Re2SSe3 (P-6m2)

This crystal was built from W2SSe3 (P-6m2; itself made from WSe2 by substitution) by replacing W by Re.

Method
The geometry is from PBE+D3(BJ) (420 eV cutoff) under symmetry constraints.

Computing times, on virtual CPUs of a shared Intel Xeon (Granite Rapids) server
Method | k-points | One run
PBE+D3(BJ) | 11×11×1 | 1.9 min on 1 CPU
HSEsol | 6×6×1 | 3.2 min on 2 CPUs
One run is the wall time to compute the 12-atom cell from scratch, at fixed geometry with those k-points, plus any analysis of its bands, orbitals and charges, which differs between methods.

A machine-learned potential finds that this structure, once disturbed, distorts and gains at least 68 meV per atom. The density of states is a broadened average over interpolated bands, and can be 20% or more from the value at the Fermi level itself. The formation energy's elemental references include the S8 molecule.

Structure
The crystal is hexagonal (P-6m2). Its primitive cell in POSCAR format:
Re2SSe3
1.0
3.1634 0 0
-1.5817 2.7396 0
0 0 25.3678
S Se Re
2 6 4
Direct
0 0 0.185
0 0 0.815
0 0 0.316
0.3333 0.6667 0.0692
0.3333 0.6667 0.9308
0.3333 0.6667 0.569
0 0 0.684
0.3333 0.6667 0.431
0.3333 0.6667 0.2441
0 0 0
0.3333 0.6667 0.7559
0 0 0.5

Properties
Formation energy (eV/atom): PBE+D3(BJ) gives −0.184
Volume per atom (Å³): PBE+D3(BJ) gives 18.32
Density of states within 0.4 eV of E_F (states/eV per atom): PBE+D3(BJ) gives 0.68
Highest phonon at Γ (cm⁻¹): PBE+D3(BJ) gives 360

It has no band gap in PBE+D3(BJ), and the states at the Fermi level are mainly Re d.

Stability
At 0 K, PBE+D3(BJ) finds no imaginary vibration at the zone centre.